Crystal record: La5Co3Ga2 (I213)

The starting structure is that of La5Ru3Al2 (I213), with Ru replaced by Co, and Al replaced by Ga.

Method
VASP relaxed the atoms and the lattice in PBE, with PBE PAW potentials (Co, Ga_d, La), a 520 eV cutoff, Gaussian smearing of 0.1 eV and 4×4×4 k-points along the computed cell's own vectors. The spins are collinear and spin–orbit coupling is left out, so no moment has an orbital part. An atom's moment is the part within a sphere round it, so the atoms' moments needn't add up to the cell's.

Computing times, on virtual CPUs of a shared Intel Xeon server
Method | k-points | Work | Runs | Total CPU time
PBE (VASP) | 4×4×4 | 1 cell of 20 atoms, relaxed | 4 | 15 h
A total includes any relaxation, mostly from another method's geometry, and further runs for band edges, spin states, other properties or references, whose cells and meshes can differ.

The PBE formation energy is against the pure elements, each relaxed by the same method, and has no fitted corrections. In a test on known compounds, such values lay typically 0.05 eV per atom from measured enthalpies, and over 0.18 in one case of ten. It doesn't show whether the crystal is stable against other compounds.

Results
Property | Method and value
Net spin moment of the 20-atom cell | PBE gives 0.00 μB
Formation energy | PBE gives −0.316 eV/atom
Volume | PBE gives 23.27 Å³ per atom

In PBE the state given has no atom with a moment of 0.1 μB or more, and no gap or one of under 0.1 eV. Its spins started with sizes of 2.5 μB on Co. The crystal was first relaxed from a start with parallel spins, and two other patterns of signs were then tried at that geometry. Both ended with much the same moments as the first. An order that wasn't tried may lie lower. The relaxation kept the symmetry of the atoms and their starting spins. Any distortions of under 0.02 Å were then averaged out.

Structure
The crystal is cubic (I213). Its 20-atom cell in POSCAR format:
La5Co3Ga2
1.0
-4.8818 4.8818 4.8818
4.8818 -4.8818 4.8818
4.8818 4.8818 -4.8818
Co Ga La
6 4 10
Direct
0.25 0.1166 0.8666
0.75 0.3834 0.6334
0.8666 0.25 0.1166
0.1166 0.8666 0.25
0.6334 0.75 0.3834
0.3834 0.6334 0.75
0.5 0 0.9095
0.5905 0.5905 0.5905
0.9095 0.5 0
0 0.9095 0.5
0.25 0.6941 0.4441
0.75 0.8059 0.0559
0.4441 0.25 0.6941
0.6941 0.4441 0.25
0.0559 0.75 0.8059
0.8059 0.0559 0.75
0.2084 0.2084 0.2084
0.5 0 0.2916
0.2916 0.5 0
0 0.2916 0.5

Spin moments in μB, in the same order of atoms:
PBE: 0.00 0.00 0.00 0.00 0.00 0.00 0.00 0.00 0.00 0.00 0.00 0.00 0.00 0.00 0.00 0.00 0.00 0.00 0.00 0.00